Relaxed structures: Y3Pd2

Films of Y3Pd2 with (100) faces were cut to different thicknesses. Each has the bulk's composition, and bare surfaces. The in-plane lattice was held at the bulk's, and all atoms relaxed.

Y3Pd2 (P4/mbm), relaxed in r2SCAN+D3(BJ):
{"group": "P4/mbm", "cell": {"a": 7.693, "c": 3.997}, "sites": [["Pd", "4g", 0.1331, 0.3669, 0], ["Y", "2a", 0, 0, 0], ["Y", "4h", 0.1637, 0.6637, 0.5]]}

The (100) surface of Y3Pd2 (P4/mbm), 3.8 Å film, relaxed in r2SCAN:
5
Lattice="7.7336 0 0 0 4.0305 0 0 0 15.5308" pbc="T T F"
Y 4.771 2.015 6.413
Pd 2.651 0 7.164
Y 0 0 7.765
Pd 5.082 0 8.366
Y 2.963 2.015 9.117

The (100) surface of Y3Pd2 (P4/mbm), 3.8 Å film, relaxed in PBEsol:
5
Lattice="7.6824 0 0 0 3.9265 0 0 0 15.5308" pbc="T T F"
Y 4.773 1.963 6.439
Pd 2.642 0 7.125
Y 0 0 7.765
Pd 5.041 0 8.406
Y 2.91 1.963 9.091

The (100) surface of Y3Pd2 (P4/mbm), 3.8 Å film, relaxed in r2SCAN+D3(BJ):
5
Lattice="7.6894 0 0 0 4.0017 0 0 0 15.5308" pbc="T T F"
Y 4.747 2.001 6.409
Pd 2.639 0 7.146
Y 0 0 7.765
Pd 5.051 0 8.384
Y 2.942 2.001 9.122

The (100) surface of Y3Pd2 (P4/mbm), 7.7 Å film, relaxed in r2SCAN:
10
Lattice="7.7336 0 0 0 4.0305 0 0 0 19.3722" pbc="T T F"
Y 4.765 2.015 6.548
Pd 2.834 0 7.019
Y 0.109 0 7.541
Pd 5.1 0 8.592
Y 2.66 2.015 9.236
Y 6.527 2.015 10.136
Pd 1.233 0 10.78
Y 3.975 0 11.831
Pd 6.701 0 12.353
Y 0.898 2.015 12.825

The (100) surface of Y3Pd2 (P4/mbm), 7.7 Å film, relaxed in PBEsol:
10
Lattice="7.6824 0 0 0 3.9265 0 0 0 19.3722" pbc="T T F"
Y 4.772 1.963 6.558
Pd 2.807 0 7.006
Y 0.096 0 7.583
Pd 5.039 0 8.614
Y 2.651 1.963 9.208
Y 6.492 1.963 10.164
Pd 1.197 0 10.758
Y 3.938 0 11.789
Pd 6.649 0 12.366
Y 0.931 1.963 12.814

The (100) surface of Y3Pd2 (P4/mbm), 7.7 Å film, relaxed in r2SCAN+D3(BJ):
10
Lattice="7.6894 0 0 0 4.0017 0 0 0 19.3722" pbc="T T F"
Y 4.744 2.001 6.528
Pd 2.814 0 7.006
Y 0.101 0 7.536
Pd 5.063 0 8.6
Y 2.656 2.001 9.229
Y 6.5 2.001 10.144
Pd 1.219 0 10.772
Y 3.946 0 11.836
Pd 6.659 0 12.366
Y 0.899 2.001 12.844

The (100) surface of Y3Pd2 (P4/mbm), 11.5 Å film, relaxed in r2SCAN:
15
Lattice="7.7336 0 0 0 4.0305 0 0 0 23.2135" pbc="T T F"
Y 4.718 2.015 6.619
Pd 2.741 0 6.998
Y 7.689 0 7.527
Pd 4.936 0 8.697
Y 2.412 2.015 9.125
Y 6.502 2.015 10.214
Pd 0.996 0 10.625
Y 3.867 0 11.607
Pd 6.737 0 12.589
Y 1.231 2.015 12.999
Y 5.322 2.015 14.088
Pd 2.798 0 14.517
Y 0.045 0 15.686
Pd 4.992 0 16.215
Y 3.016 2.015 16.595

The (100) surface of Y3Pd2 (P4/mbm), 11.5 Å film, relaxed in PBEsol:
15
Lattice="7.6824 0 0 0 3.9265 0 0 0 23.2135" pbc="T T F"
Y 4.72 1.963 6.631
Pd 2.72 0 6.994
Y 7.635 0 7.567
Pd 4.882 0 8.714
Y 2.411 1.963 9.119
Y 6.476 1.963 10.229
Pd 0.994 0 10.637
Y 3.841 0 11.607
Pd 6.689 0 12.576
Y 1.206 1.963 12.985
Y 5.271 1.963 14.094
Pd 2.8 0 14.5
Y 0.048 0 15.647
Pd 4.962 0 16.22
Y 2.963 1.963 16.582

The (100) surface of Y3Pd2 (P4/mbm), 11.5 Å film, relaxed in r2SCAN+D3(BJ):
15
Lattice="7.6894 0 0 0 4.0017 0 0 0 23.2135" pbc="T T F"
Y 4.698 2.001 6.605
Pd 2.722 0 6.99
Y 7.639 0 7.529
Pd 4.895 0 8.71
Y 2.408 2.001 9.124
Y 6.469 2.001 10.218
Pd 0.994 0 10.628
Y 3.845 0 11.607
Pd 6.696 0 12.585
Y 1.221 2.001 12.995
Y 5.282 2.001 14.089
Pd 2.794 0 14.503
Y 0.05 0 15.684
Pd 4.968 0 16.224
Y 2.991 2.001 16.609

The (100) surface of Y3Pd2 (P4/mbm), 15.4 Å film, relaxed in r2SCAN:
20
Lattice="7.7336 0 0 0 4.0305 0 0 0 27.0549" pbc="T T F"
Y 4.794 2.015 6.61
Pd 2.816 0 6.988
Y 0.028 0 7.513
Pd 5.015 0 8.687
Y 2.488 2.015 9.105
Y 6.566 2.015 10.202
Pd 1.043 0 10.589
Y 3.956 0 11.563
Pd 6.762 0 12.607
Y 1.332 2.015 12.889
Y 5.199 2.015 14.166
Pd 2.895 0 14.448
Y 0.09 0 15.492
Pd 4.91 0 16.466
Y 2.7 2.015 16.853
Y 6.354 2.015 17.95
Pd 1.148 0 18.368
Y 3.895 0 19.542
Pd 6.683 0 20.067
Y 0.928 2.015 20.445

The (100) surface of Y3Pd2 (P4/mbm), 15.4 Å film, relaxed in PBEsol:
20
Lattice="7.6824 0 0 0 3.9265 0 0 0 27.0549" pbc="T T F"
Y 4.788 1.963 6.632
Pd 2.786 0 6.988
Y 0.017 0 7.556
Pd 4.949 0 8.711
Y 2.472 1.963 9.104
Y 6.543 1.963 10.227
Pd 1.042 0 10.616
Y 3.93 0 11.562
Pd 6.721 0 12.597
Y 1.324 1.963 12.903
Y 5.165 1.963 14.152
Pd 2.88 0 14.458
Y 0.088 0 15.493
Pd 4.883 0 16.439
Y 2.702 1.963 16.828
Y 6.313 1.963 17.951
Pd 1.108 0 18.344
Y 3.858 0 19.499
Pd 6.627 0 20.067
Y 0.947 1.963 20.423

The (100) surface of Y3Pd2 (P4/mbm), 15.4 Å film, relaxed in r2SCAN+D3(BJ):
20
Lattice="7.6894 0 0 0 4.0017 0 0 0 27.0549" pbc="T T F"
Y 4.775 2.001 6.604
Pd 2.796 0 6.987
Y 0.023 0 7.525
Pd 4.974 0 8.707
Y 2.484 2.001 9.112
Y 6.53 2.001 10.215
Pd 1.041 0 10.599
Y 3.932 0 11.572
Pd 6.724 0 12.608
Y 1.324 2.001 12.893
Y 5.169 2.001 14.162
Pd 2.879 0 14.447
Y 0.087 0 15.483
Pd 4.886 0 16.456
Y 2.685 2.001 16.84
Y 6.329 2.001 17.942
Pd 1.129 0 18.347
Y 3.868 0 19.53
Pd 6.64 0 20.068
Y 0.93 2.001 20.451
